Relaxed structures: HfIrGe

One point defect at a time was put into HfIrGe: Hf vacancy; Ir vacancy; Ir interstitial. The perfect cell has 24 atoms. Its lattice was held, and the atoms relaxed.

HfIrGe (Pnma), relaxed in r2SCAN:
{"group": "Pnma", "cell": {"a": 6.513, "b": 4.022, "c": 7.528}, "sites": [["Ge", "4c", 0.2314, 0.75, 0.3816], ["Hf", "4c", 0.0219, 0.25, 0.1863], ["Ir", "4c", 0.1538, 0.25, 0.565]]}

HfIrGe (Pnma), relaxed in PBEsol:
{"group": "Pnma", "cell": {"a": 6.468, "b": 4.008, "c": 7.498}, "sites": [["Ge", "4c", 0.2328, 0.75, 0.3805], ["Hf", "4c", 0.0226, 0.25, 0.1862], ["Ir", "4c", 0.1533, 0.25, 0.5634]]}

A neutral Hf vacancy in HfIrGe (Pnma), 24-atom cell, relaxed in r2SCAN:
23
Lattice="-6.5132 4.0216 0 6.5132 4.0216 0 0 -4.0216 -7.5276" pbc="T T T"
Ir -2.139 1.005 -7.065
Ir 4.38 1.005 -7.039
Ge -4.737 1.005 -6.613
Ge 1.866 1.005 -6.637
Hf -0.212 -0.879 -6.125
Hf -0.212 2.889 -6.125
Hf -3.404 3.01 -5.129
Hf 3.109 3.022 -5.129
Ge 5.04 1.005 -4.685
Ge -1.607 1.005 -4.379
Ir 0.996 1.005 -4.287
Ir 1.031 5.027 -4.285
Ir -0.915 -1.056 -3.267
Ir -0.915 3.067 -3.267
Ge -4.911 2.93 -2.842
Ge 1.602 3.102 -2.842
Hf 3.407 1.005 -2.408
Hf 0.105 1.005 -1.51
Hf 0.156 5.027 -1.407
Ge -1.928 2.928 -1.025
Ge 4.586 3.104 -1.025
Ir 2.162 2.963 -0.437
Ir -4.351 3.07 -0.437

A neutral Hf vacancy in HfIrGe (Pnma), 24-atom cell, relaxed in PBEsol:
23
Lattice="-6.4679 4.0085 0 6.4679 4.0085 0 0 -4.0085 -7.4983" pbc="T T T"
Ir -2.145 1.002 -7.038
Ir 4.329 1.002 -7.015
Ge -4.731 1.002 -6.588
Ge 1.829 1.002 -6.598
Hf -0.212 -0.882 -6.109
Hf -0.212 2.886 -6.109
Hf -3.381 3 -5.121
Hf 3.087 3.013 -5.121
Ge 4.992 1.002 -4.671
Ge -1.611 1.002 -4.372
Ir 1.014 5.011 -4.26
Ir 0.992 1.002 -4.239
Ir -0.902 -1.052 -3.271
Ir -0.902 3.056 -3.271
Ge -4.86 2.912 -2.825
Ge 1.607 3.1 -2.825
Hf 3.385 1.002 -2.393
Hf 0.119 1.002 -1.496
Hf 0.151 5.011 -1.391
Ge -1.894 2.918 -1.025
Ge 4.574 3.095 -1.025
Ir 2.162 2.958 -0.43
Ir -4.306 3.055 -0.43

A neutral Ir vacancy in HfIrGe (Pnma), 24-atom cell, relaxed in r2SCAN:
23
Lattice="-6.5132 4.0216 0 6.5132 4.0216 0 0 -4.0216 -7.5276" pbc="T T T"
Ir 4.301 1.005 -7.059
Ge -4.591 1.005 -6.691
Ge 1.71 1.005 -6.683
Hf -0.089 -1.131 -6.076
Hf -0.089 3.142 -6.076
Hf 3.106 2.972 -5.167
Hf -3.407 3.06 -5.167
Ge -1.556 1.005 -4.87
Ge 4.996 1.005 -4.566
Ir 0.942 1.005 -4.35
Ir 1.032 5.027 -4.268
Ir -1.009 -0.921 -3.231
Ir -1.009 2.932 -3.231
Ge -4.996 3.018 -2.874
Ge 1.517 3.014 -2.874
Hf 3.339 1.005 -2.373
Hf -3.014 1.005 -2.339
Hf 0.092 5.027 -1.507
Hf 0.106 1.005 -1.388
Ge 4.718 2.829 -0.76
Ge -1.795 3.203 -0.76
Ir -4.28 2.987 -0.485
Ir 2.233 3.045 -0.485

A neutral Ir vacancy in HfIrGe (Pnma), 24-atom cell, relaxed in PBEsol:
23
Lattice="-6.4679 4.0085 0 6.4679 4.0085 0 0 -4.0085 -7.4983" pbc="T T T"
Ir 4.253 1.002 -7.039
Ge -4.534 1.002 -6.657
Ge 1.673 1.002 -6.637
Hf -0.086 -1.129 -6.055
Hf -0.086 3.134 -6.055
Hf 3.081 2.953 -5.146
Hf -3.386 3.059 -5.146
Ge -1.554 1.002 -4.884
Ge 4.955 1.002 -4.556
Ir 0.932 1.002 -4.291
Ir 1.019 5.011 -4.25
Ir -1.005 -0.92 -3.239
Ir -1.005 2.924 -3.239
Ge -4.959 3.002 -2.857
Ge 1.509 3.011 -2.857
Hf 3.314 1.002 -2.355
Hf -2.986 1.002 -2.348
Hf 0.103 5.011 -1.492
Hf 0.106 1.002 -1.373
Ge 4.695 2.823 -0.761
Ge -1.773 3.19 -0.761
Ir -4.247 2.974 -0.477
Ir 2.221 3.038 -0.477

A neutral Ir interstitial in HfIrGe (Pnma), 24-atom cell, relaxed in r2SCAN:
25
Lattice="-6.5132 4.0216 0 6.5132 4.0216 0 0 -4.0216 -7.5276" pbc="T T T"
Ir 4.388 0.839 -6.948
Ir -2.125 1.172 -6.948
Ge 1.755 0.909 -6.603
Ge -4.758 1.102 -6.603
Hf -0.032 -1.005 -6.064
Hf -0.11 3.016 -5.995
Hf -3.206 -1.005 -5.95
Hf -3.325 3.016 -5.157
Ge -1.505 0.894 -4.541
Ge 5.008 1.116 -4.541
Ir 1.062 1.067 -4.191
Ir 1.062 4.966 -4.191
Ir 3.198 3.016 -3.579
Ir -0.724 -1.005 -3.192
Ir -1.228 3.016 -3.246
Ge -4.894 3.016 -2.974
Ge 1.119 3.016 -2.626
Hf -3.145 1.219 -2.135
Hf -3.145 4.814 -2.135
Hf 0.15 0.944 -1.279
Hf 0.15 5.088 -1.279
Ge 4.782 3.016 -1.006
Ge -1.597 3.016 -0.735
Ir -4.701 3.016 -0.512
Ir 2.376 3.016 -0.527

A neutral Ir interstitial in HfIrGe (Pnma), 24-atom cell, relaxed in PBEsol:
25
Lattice="-6.4679 4.0085 0 6.4679 4.0085 0 0 -4.0085 -7.4983" pbc="T T T"
Ir 4.345 0.844 -6.937
Ir -2.123 1.16 -6.937
Ge 1.732 0.918 -6.57
Ge -4.736 1.086 -6.57
Hf -0.033 -1.002 -6.038
Hf -0.117 3.006 -5.989
Hf -3.182 -1.002 -5.907
Hf -3.312 3.006 -5.14
Ge -1.507 0.9 -4.536
Ge 4.961 1.104 -4.536
Ir 1.053 1.071 -4.164
Ir 1.053 4.941 -4.164
Ir 3.173 3.006 -3.541
Ir -0.717 -1.002 -3.207
Ir -1.21 3.006 -3.244
Ge -4.846 3.006 -2.964
Ge 1.103 3.006 -2.58
Hf -3.11 1.217 -2.132
Hf -3.11 4.796 -2.132
Hf 0.152 0.929 -1.277
Hf 0.152 5.083 -1.277
Ge 4.755 3.006 -1.012
Ge -1.584 3.006 -0.733
Ir -4.631 3.006 -0.516
Ir 2.358 3.006 -0.495
